Relaxed structures: AgAl

In AgAl, every Ag atom was replaced by Cu, Ru or Rh. Each began in the structure of AgAl, and the atoms and the lattice relaxed within its symmetry.

AgAl (P3m1), relaxed in optB86b-vdW (VASP):
{"group": "P3m1", "cell": {"a": 2.944, "c": 8.887}, "sites": [["Ag", "1a", 0, 0, 0.4918], ["Ag", "1c", "2/3", "1/3", 0.7585], ["Al", "1a", 0, 0, 0.0009], ["Al", "1b", "1/3", "2/3", 0.2487]]}

AgAl (P3m1), relaxed in r2SCAN (our DFT code):
{"group": "P3m1", "cell": {"a": 2.927, "c": 8.938}, "sites": [["Ag", "1a", 0, 0, 0.4913], ["Ag", "1c", "2/3", "1/3", 0.7589], ["Al", "1a", 0, 0, 0.0019], ["Al", "1b", "1/3", "2/3", 0.2479]]}

AgAl (P3m1), relaxed in PBE (CP2K):
{"group": "P3m1", "cell": {"a": 2.971, "c": 8.989}, "sites": [["Ag", "1a", 0, 0, 0.4903], ["Ag", "1c", "2/3", "1/3", 0.76], ["Al", "1a", 0, 0, 0.0026], ["Al", "1b", "1/3", "2/3", 0.2471]]}

CuAl (P3m1), relaxed in optB86b-vdW (VASP):
{"group": "P3m1", "cell": {"a": 2.768, "c": 8.304}, "sites": [["Al", "1a", 0, 0, 0.9851], ["Al", "1b", "1/3", "2/3", 0.2644], ["Cu", "1a", 0, 0, 0.5056], ["Cu", "1c", "2/3", "1/3", 0.7449]]}

CuAl (P3m1), relaxed in r2SCAN (our DFT code):
{"group": "P3m1", "cell": {"a": 2.746, "c": 8.272}, "sites": [["Al", "1a", 0, 0, 0.9851], ["Al", "1b", "1/3", "2/3", 0.2645], ["Cu", "1a", 0, 0, 0.5054], ["Cu", "1c", "2/3", "1/3", 0.7451]]}

RuAl (P3m1), relaxed in PBEsol (our DFT code):
{"group": "P3m1", "cell": {"a": 2.783, "c": 8.437}, "sites": [["Al", "1a", 0, 0, 0.9851], ["Al", "1b", "1/3", "2/3", 0.2647], ["Ru", "1a", 0, 0, 0.5027], ["Ru", "1c", "2/3", "1/3", 0.7475]]}

RuAl (P3m1), relaxed in optB86b-vdW (VASP):
{"group": "P3m1", "cell": {"a": 2.797, "c": 8.459}, "sites": [["Al", "1a", 0, 0, 0.9856], ["Al", "1b", "1/3", "2/3", 0.2642], ["Ru", "1a", 0, 0, 0.5026], ["Ru", "1c", "2/3", "1/3", 0.7476]]}

RuAl (P3m1), relaxed in r2SCAN (our DFT code):
{"group": "P3m1", "cell": {"a": 2.791, "c": 8.442}, "sites": [["Al", "1a", 0, 0, 0.9855], ["Al", "1b", "1/3", "2/3", 0.2643], ["Ru", "1a", 0, 0, 0.5019], ["Ru", "1c", "2/3", "1/3", 0.7483]]}

RuAl (P3m1), relaxed in PBE (CP2K):
{"group": "P3m1", "cell": {"a": 2.811, "c": 8.492}, "sites": [["Al", "1a", 0, 0, 0.9862], ["Al", "1b", "1/3", "2/3", 0.2635], ["Ru", "1a", 0, 0, 0.5019], ["Ru", "1c", "2/3", "1/3", 0.7484]]}

RhAl (P3m1), relaxed in optB86b-vdW (VASP):
{"group": "P3m1", "cell": {"a": 2.827, "c": 8.374}, "sites": [["Al", "1a", 0, 0, 0.9856], ["Al", "1b", "1/3", "2/3", 0.2644], ["Rh", "1a", 0, 0, 0.489], ["Rh", "1c", "2/3", "1/3", 0.761]]}

RuAl (P3m1), held on the lattice of AgAl, relaxed in PBEsol (our DFT code):
{"group": "P3m1", "cell": {"a": 2.922, "c": 8.832}, "sites": [["Al", "1a", 0, 0, 0.9716], ["Al", "1b", "1/3", "2/3", 0.2775], ["Ru", "1a", 0, 0, 0.5078], ["Ru", "1c", "2/3", "1/3", 0.7432]]}

RuAl (P3m1), held on the lattice of AgAl, relaxed in optB86b-vdW (VASP):
{"group": "P3m1", "cell": {"a": 2.944, "c": 8.887}, "sites": [["Al", "1a", 0, 0, 0.9707], ["Al", "1b", "1/3", "2/3", 0.2782], ["Ru", "1a", 0, 0, 0.508], ["Ru", "1c", "2/3", "1/3", 0.7431]]}

RuAl (P3m1), held on the lattice of AgAl, relaxed in r2SCAN (our DFT code):
{"group": "P3m1", "cell": {"a": 2.927, "c": 8.938}, "sites": [["Al", "1a", 0, 0, 0.97], ["Al", "1b", "1/3", "2/3", 0.2789], ["Ru", "1a", 0, 0, 0.5075], ["Ru", "1c", "2/3", "1/3", 0.7437]]}

RuAl (P3m1), held on the lattice of AgAl, relaxed in PBE (CP2K):
{"group": "P3m1", "cell": {"a": 2.971, "c": 8.99}, "sites": [["Al", "1a", 0, 0, 0.9686], ["Al", "1b", "1/3", "2/3", 0.2801], ["Ru", "1a", 0, 0, 0.5081], ["Ru", "1c", "2/3", "1/3", 0.7432]]}
